Crystal record: Ni3Ag2Cu3Pd4 (P3m1)

Ni3Ag2Cu3Pd4 was built from Ni3Ag2Cu3In4 (P3m1; itself made from Cu2In by substitution) by replacing In by Pd.

How was it computed?
Structure relaxed by PBEsol in the program VASP. Relaxed separately: the machine-learned potential MACE-MPA-0.

Computing times, on virtual CPUs of a shared server
Method | k-points | One run
PBEsol (VASP) | 8×8×3 | 3.1 min on 6 CPUs
MACE-MPA-0 | n/a | under 1 s on 1 CPU
One run is the wall time to compute the 12-atom cell from scratch, at fixed geometry with those k-points, plus any analysis of its bands, orbitals and charges, which differs between methods.

A machine-learned potential finds that this structure, once disturbed, distorts and gains at least 37 meV per atom. The density of states is a broadened average over interpolated bands, and can be 20% or more from the value at the Fermi level itself. The orbitals' densities at the program's own Fermi level add up to more than the PBEsol density of states. Two such values in three are over 10% too low, and some by half. The spins were started parallel, and another order may lie lower.

What does the calculation predict?
Property | Method and value
Formation energy (eV/atom) | PBEsol gives 0.063, MACE-MPA-0 gives 0.056
Spin moment per atom (μB) | PBEsol gives 0.20
Volume per atom (Å³) | PBEsol gives 13.21, MACE-MPA-0 gives 14.06
Density of states within 0.4 eV of E_F (states/eV per atom) | PBEsol gives 0.89

It has no band gap in PBEsol, and the states at the Fermi level are mainly Ni d and Pd d.

What is known of its stability?
At 0 K, MACE-MPA-0 finds almost no stiffness against one strain. In PBEsol it is unstable against its elements.

Where are the atoms?
The crystal is trigonal, P3m1 (No. 156), with a = 4.193 Å, c = 10.415 Å. Its sites are Ni 1a (0, 0, 0.5186), 1a (0, 0, 0.7511), 1b (1/3, 2/3, 0.8208); Cu 1a (0, 0, 0.9884), 1b (1/3, 2/3, 0.3380), 1c (2/3, 1/3, 0.6701); Ag 1a (0, 0, 0.2656), 1c (2/3, 1/3, 0.1651); Pd 1c (2/3, 1/3, 0.4288), 1b (1/3, 2/3, 0.0643), 1c (2/3, 1/3, 0.9048), 1b (1/3, 2/3, 0.5843).